Crystal record: Li2Pd4BiAsO8 (P4mm)

Li2Pd4BiAsO8 was built from LiPd2BiO4 (P4/nmm) by replacing 50% of the Bi by As in an ordered pattern.

PBE: plane-wave DFT (Quantum ESPRESSO), gave the structure
PBE0@PBE: hybrid DFT (GPAW), at the PBE geometry
SevenNet-0: machine-learned potential, relaxed for itself
r2SCAN: meta-GGA DFT (VASP), at the PBE geometry

Computing times, on virtual CPUs of a shared server
Method | k-points | One run
PBE (Quantum ESPRESSO) | 4×4×6 | 1.8 min on 6 CPUs
r2SCAN (VASP) | 4×4×6 | not given
PBE0@PBE (GPAW) | 2×2×4 | not given
SevenNet-0 | n/a | under 1 s on 1 CPU
One run is the wall time to compute the 16-atom cell from scratch, at fixed geometry with those k-points, plus any analysis of its bands, orbitals and charges, which differs between methods.

Spin-orbit coupling is left out of the properties listed below, though the crystal holds Bi.

{"space_group": "P4mm (No. 99)", "abc_angstrom": [6.922, 6.922, 4.424], "angles": [90, 90, 90], "sites": [["Li", "2c", 0, 0.5, 0.5067], ["O", "4f", 0.225, 0.5, 0.7653], ["O", "4e", 0, 0.2611, 0.2467], ["Pd", "4d", 0.2504, 0.2504, 0.0038], ["As", "1a", 0, 0, 0.4404], ["Bi", "1b", 0.5, 0.5, 0.4831]]}

Li has 4 O at 1.93 to 2.01 Å; Bi has 4 O at 2.28 Å; As has 4 O at 2.00 Å.

Property | Method and value
Band gap (eV) | PBE gives 0.49, PBE0@PBE gives 2.47, r2SCAN gives 0.77
Formation energy (eV/atom) | PBE gives −0.994, SevenNet-0 gives −1.026
Volume per atom (Å³) | PBE gives 13.25, SevenNet-0 gives 13.28
Bulk modulus (GPa) | SevenNet-0 gives 56
Harmonic-mean electron mass (m_e) | PBE gives 0.509
Harmonic-mean hole mass (m_e) | PBE gives 0.99

In PBE the gap is indirect; the valence edge is mainly Pd d and O p.

At 0 K, SevenNet-0 finds no imaginary vibration in a supercell of 32 atoms.